Relaxed structures: Zn2AlNO2

In Zn2AlNO2, one Zn atom in 12 was replaced by Cu or Ga. All runs used one cell of 36 atoms, in which the atoms and the lattice relaxed.

Zn2AlNO2 (Cmc21), relaxed in r2SCAN+D3(BJ)-ATM:
{"group": "Cmc2_1", "cell": {"a": 9.441, "b": 5.518, "c": 5.157}, "sites": [["Al", "4a", 0, 0.1595, 0.0042], ["N", "4a", 0, 0.1453, 0.3601], ["O", "8b", 0.1552, 0.3241, 0.896], ["Zn", "8b", 0.1595, 0.325, 0.5007]]}

Cu substituting for Zn in Zn2AlNO2 (Cmc21), 1 in 12, spin-polarized, relaxed in r2SCAN:
36
Lattice="-4.7254 2.7586 -5.1896 4.7191 2.7917 -5.1662 -0.0321 -5.5248 -5.1643" pbc="T T T"
Al -0.033 1.91 -12.955
Zn -1.538 -0.945 -12.939
Zn 1.471 -0.941 -12.935
Al -0.012 -1.863 -10.377
Al -0.019 3.678 -10.371
Zn -3.244 -1.798 -10.349
Zn 3.189 -1.764 -10.345
Zn -1.542 0.981 -10.35
Zn 1.474 0.998 -10.347
O -1.486 -0.979 -9.805
O 1.435 -0.946 -9.808
N -0.041 1.99 -9.633
Al -0.012 -3.647 -7.768
Zn -1.53 -0.962 -7.76
Zn 1.477 -0.943 -7.756
Zn -3.238 1.792 -7.773
Zn 3.189 1.822 -7.755
Al -0.02 1.9 -7.795
O 1.439 0.993 -7.258
O -3.284 -1.791 -7.229
O 3.23 -1.763 -7.201
O -1.477 0.981 -7.224
N -0.022 -1.959 -7.037
N 0.001 3.583 -7.045
Al -0.027 -1.883 -5.193
Zn -1.491 0.962 -5.188
Cu 1.51 0.969 -5.171
O -3.249 1.78 -4.651
O -1.492 -0.969 -4.642
O 1.423 -0.986 -4.609
O 3.256 1.85 -4.608
N 0.031 1.957 -4.462
N -0.029 -3.564 -4.44
O -1.456 0.979 -2.067
O 1.476 0.975 -2.039
N -0.022 -1.955 -1.853

Cu substituting for Zn in Zn2AlNO2 (Cmc21), 1 in 12, spin-polarized, relaxed in PBEsol:
36
Lattice="-4.7231 2.7544 -5.1956 4.7161 2.7909 -5.1696 -0.0355 -5.5151 -5.1664" pbc="T T T"
Zn -1.54 -0.942 -12.952
Al -0.037 1.908 -12.964
Zn 1.467 -0.938 -12.948
Al -0.011 -1.853 -10.384
Zn -3.245 -1.791 -10.358
Zn 3.186 -1.756 -10.355
Zn -1.546 0.988 -10.36
Zn 1.468 1.004 -10.358
Al -0.025 3.68 -10.378
O -1.494 -0.97 -9.808
O 1.44 -0.934 -9.81
N -0.046 1.984 -9.645
Al -0.011 -3.646 -7.77
Zn -1.53 -0.962 -7.769
Zn 1.472 -0.94 -7.763
Zn -3.239 1.787 -7.781
Zn 3.185 1.82 -7.762
Al -0.022 1.896 -7.8
O 1.443 0.991 -7.26
O -3.277 -1.792 -7.231
O 3.217 -1.761 -7.2
O -1.485 0.976 -7.225
N 0.001 3.586 -7.056
N -0.023 -1.949 -7.046
Al -0.03 -1.874 -5.195
Zn -1.486 0.964 -5.195
Cu 1.509 0.965 -5.188
O -3.241 1.781 -4.652
O -1.502 -0.961 -4.641
O 1.424 -0.976 -4.604
O 3.241 1.855 -4.605
N 0.031 1.949 -4.469
N -0.032 -3.562 -4.446
O -1.461 0.974 -2.065
O 1.485 0.968 -2.033
N -0.024 -1.945 -1.856

Cu substituting for Zn in Zn2AlNO2 (Cmc21), 1 in 12, spin-polarized, relaxed in r2SCAN+D3(BJ)-ATM:
36
Lattice="-4.7149 2.7523 -5.1784 4.7081 2.786 -5.1542 -0.0329 -5.5125 -5.1526" pbc="T T T"
Zn -1.536 -0.942 -12.909
Zn 1.467 -0.938 -12.907
Al -0.035 1.906 -12.925
Al -0.012 -1.859 -10.352
Zn -3.237 -1.794 -10.327
Zn 3.18 -1.759 -10.324
Zn -1.54 0.978 -10.327
Zn 1.47 0.996 -10.324
Al -0.021 3.67 -10.347
O -1.485 -0.976 -9.782
O 1.432 -0.942 -9.785
N -0.043 1.985 -9.611
Al -0.012 -3.639 -7.751
Zn -3.231 1.788 -7.756
Al -0.021 1.896 -7.777
Zn -1.529 -0.959 -7.743
Zn 1.473 -0.94 -7.739
Zn 3.18 1.819 -7.739
O -3.277 -1.788 -7.213
O 3.22 -1.759 -7.183
O -1.476 0.978 -7.207
O 1.435 0.991 -7.24
N -0.023 -1.955 -7.022
N 0.001 3.575 -7.029
Al -0.028 -1.878 -5.181
Zn -1.488 0.961 -5.176
Cu 1.512 0.963 -5.161
O -1.49 -0.965 -4.631
O 1.42 -0.983 -4.598
O -3.242 1.777 -4.64
O 3.247 1.848 -4.596
N 0.035 1.95 -4.453
N -0.03 -3.556 -4.43
O -1.454 0.977 -2.063
O 1.473 0.972 -2.034
N -0.023 -1.95 -1.848

Ga substituting for Zn in Zn2AlNO2 (Cmc21), 1 in 12, relaxed in r2SCAN:
36
Lattice="-4.7431 2.7741 -5.1821 4.7435 2.7596 -5.1903 0.0129 -5.5476 -5.1936" pbc="T T T"
Zn 1.524 -0.975 -12.977
Al 0.012 1.879 -13
Zn -1.5 -0.976 -12.941
Al 0.023 -1.887 -10.407
Zn -3.221 -1.801 -10.383
Zn 3.247 -1.792 -10.403
Zn -1.484 0.941 -10.381
Zn 1.525 0.96 -10.391
Al 0.004 3.621 -10.401
O -1.448 -1.005 -9.836
O 1.487 -0.99 -9.834
N 0.015 1.946 -9.63
Al 0.02 -3.662 -7.803
Zn -1.513 -0.975 -7.785
Zn 1.535 -0.996 -7.799
Zn 3.25 1.797 -7.802
Al -0.01 1.889 -7.793
Zn -3.223 1.795 -7.749
O -3.271 -1.793 -7.241
O 3.29 -1.808 -7.248
O -1.466 0.973 -7.231
N 0.01 -1.974 -7.073
O 1.456 0.978 -7.128
N 0.004 3.569 -7.048
Al -0.004 -1.886 -5.233
Zn -1.543 0.97 -5.186
Ga 1.52 0.959 -5.195
O 1.461 -0.891 -4.689
O 3.203 1.725 -4.687
O -1.457 -0.973 -4.649
O -3.294 1.799 -4.645
N 0.019 -3.564 -4.471
N 0.061 1.931 -4.484
O -1.463 0.98 -2.072
O 1.468 0.971 -2.065
N -0.003 -1.975 -1.868

Ga substituting for Zn in Zn2AlNO2 (Cmc21), 1 in 12, relaxed in PBEsol:
36
Lattice="-4.7418 2.7704 -5.1862 4.742 2.7576 -5.1932 0.0114 -5.5394 -5.1958" pbc="T T T"
Zn -1.5 -0.976 -12.952
Zn 1.521 -0.975 -12.987
Al 0.011 1.873 -13.008
Al 0.019 -1.877 -10.412
Zn -3.223 -1.796 -10.393
Zn 3.244 -1.785 -10.411
Zn -1.483 0.945 -10.391
Zn 1.521 0.964 -10.399
Al 0.007 3.624 -10.407
O -1.459 -0.995 -9.838
O 1.491 -0.981 -9.835
N 0.014 1.941 -9.641
Al 0.017 -3.659 -7.805
Zn -1.514 -0.975 -7.792
Zn 1.531 -0.997 -7.805
Zn -3.224 1.79 -7.759
Zn 3.249 1.794 -7.808
Al -0.011 1.884 -7.8
O -3.264 -1.795 -7.241
O 3.279 -1.808 -7.247
O -1.474 0.968 -7.232
N 0.007 -1.963 -7.079
O 1.463 0.972 -7.137
N 0.004 3.572 -7.057
Al -0.007 -1.882 -5.234
Zn -1.538 0.972 -5.193
Ga 1.523 0.959 -5.198
O 1.468 -0.894 -4.683
O 3.203 1.736 -4.681
O -1.466 -0.966 -4.647
O -3.281 1.801 -4.645
N 0.016 -3.568 -4.477
N 0.057 1.926 -4.489
O -1.472 0.974 -2.068
O 1.474 0.966 -2.063
N -0.003 -1.966 -1.873

Ga substituting for Zn in Zn2AlNO2 (Cmc21), 1 in 12, relaxed in r2SCAN+D3(BJ)-ATM:
36
Lattice="-4.7322 2.7678 -5.1701 4.7326 2.7532 -5.1783 0.013 -5.535 -5.1816" pbc="T T T"
Al 0.012 1.874 -12.97
Zn -1.497 -0.974 -12.913
Zn 1.522 -0.973 -12.948
Al 0.023 -1.883 -10.382
Zn -3.213 -1.798 -10.36
Zn 3.239 -1.79 -10.379
Zn -1.482 0.939 -10.357
Zn 1.522 0.957 -10.367
Al 0.004 3.613 -10.377
O -1.446 -1.002 -9.813
O 1.484 -0.987 -9.811
N 0.015 1.941 -9.608
Al 0.02 -3.654 -7.784
Zn -1.511 -0.972 -7.767
Zn 1.532 -0.993 -7.782
Zn 3.241 1.793 -7.785
Al -0.01 1.884 -7.775
Zn -3.215 1.791 -7.733
O -3.263 -1.79 -7.224
O 3.281 -1.805 -7.231
O -1.464 0.97 -7.213
N 0.01 -1.968 -7.057
O 1.453 0.975 -7.112
N 0.004 3.562 -7.032
Al -0.004 -1.883 -5.221
Zn -1.541 0.968 -5.174
Ga 1.518 0.956 -5.183
O 1.459 -0.89 -4.677
O 3.196 1.723 -4.674
O -1.455 -0.97 -4.638
O -3.286 1.796 -4.634
N 0.019 -3.557 -4.46
N 0.061 1.926 -4.473
O -1.461 0.977 -2.066
O 1.466 0.968 -2.06
N -0.003 -1.97 -1.864
